Relaxed structures: Ti5NbIr6

In Ti5NbIr6, every Ir atom was replaced by Cu or Ru. Each began in the structure of Ti5NbIr6, and the atoms and the lattice relaxed within its symmetry.

Ti5NbIr6 (Immm), relaxed in r2SCAN+SOC:
{"group": "Immm", "cell": {"a": 4.185, "b": 7.027, "c": 12.223}, "sites": [["Ir", "4h", 0, 0.2851, 0.5], ["Ir", "8l", 0, 0.2275, 0.1682], ["Nb", "2d", 0, 0.5, 0], ["Ti", "2a", 0, 0, 0], ["Ti", "4i", 0, 0, 0.3551], ["Ti", "4j", 0, 0.5, 0.3152]]}

Ti5NbCu6 (Immm), unstable to distortion according to a learned potential, relaxed in PBEsol:
{"group": "Immm", "cell": {"a": 4.251, "b": 6.448, "c": 12.264}, "sites": [["Cu", "4h", 0, 0.3012, 0.5], ["Cu", "8l", 0, 0.2152, 0.1734], ["Nb", "2d", 0, 0.5, 0], ["Ti", "2a", 0, 0, 0], ["Ti", "4i", 0, 0, 0.3615], ["Ti", "4j", 0, 0.5, 0.3128]]}

Ti5NbCu6 (Immm), unstable to distortion according to a learned potential, relaxed in r2SCAN+SOC:
{"group": "Immm", "cell": {"a": 4.29, "b": 6.459, "c": 12.381}, "sites": [["Cu", "4h", 0, 0.3024, 0.5], ["Cu", "8l", 0, 0.2138, 0.1741], ["Nb", "2d", 0, 0.5, 0], ["Ti", "2a", 0, 0, 0], ["Ti", "4i", 0, 0, 0.3623], ["Ti", "4j", 0, 0.5, 0.3133]]}

Ti5NbRu6 (Immm), relaxed in PBEsol:
{"group": "Immm", "cell": {"a": 4.334, "b": 6.125, "c": 12.984}, "sites": [["Nb", "2d", 0, 0.5, 0], ["Ru", "4h", 0, 0.253, 0.5], ["Ru", "8l", 0, 0.2486, 0.1674], ["Ti", "2a", 0, 0, 0], ["Ti", "4i", 0, 0, 0.3319], ["Ti", "4j", 0, 0.5, 0.3328]]}

Ti5NbRu6 (Immm), relaxed in r2SCAN+SOC:
{"group": "Immm", "cell": {"a": 4.364, "b": 6.162, "c": 13.073}, "sites": [["Nb", "2d", 0, 0.5, 0], ["Ru", "4h", 0, 0.2526, 0.5], ["Ru", "8l", 0, 0.2488, 0.1673], ["Ti", "2a", 0, 0, 0], ["Ti", "4i", 0, 0, 0.3317], ["Ti", "4j", 0, 0.5, 0.3329]]}

Ti5NbCu6 (Immm), held on the lattice of Ti5NbIr6, relaxed in r2SCAN:
{"group": "Immm", "cell": {"a": 4.185, "b": 7.023, "c": 12.237}, "sites": [["Cu", "4h", 0, 0.2957, 0.5], ["Cu", "8l", 0, 0.222, 0.1726], ["Nb", "2d", 0, 0.5, 0], ["Ti", "2a", 0, 0, 0], ["Ti", "4i", 0, 0, 0.3607], ["Ti", "4j", 0, 0.5, 0.3114]]}

Ti5NbCu6 (Immm), held on the lattice of Ti5NbIr6, relaxed in PBEsol:
{"group": "Immm", "cell": {"a": 4.152, "b": 6.996, "c": 12.162}, "sites": [["Cu", "4h", 0, 0.2926, 0.5], ["Cu", "8l", 0, 0.2245, 0.1717], ["Nb", "2d", 0, 0.5, 0], ["Ti", "2a", 0, 0, 0], ["Ti", "4i", 0, 0, 0.3592], ["Ti", "4j", 0, 0.5, 0.3122]]}

Ti5NbCu6 (Immm), held on the lattice of Ti5NbIr6, relaxed in r2SCAN+SOC:
{"group": "Immm", "cell": {"a": 4.185, "b": 7.027, "c": 12.223}, "sites": [["Cu", "4h", 0, 0.2959, 0.5], ["Cu", "8l", 0, 0.2217, 0.1727], ["Nb", "2d", 0, 0.5, 0], ["Ti", "2a", 0, 0, 0], ["Ti", "4i", 0, 0, 0.3608], ["Ti", "4j", 0, 0.5, 0.3111]]}
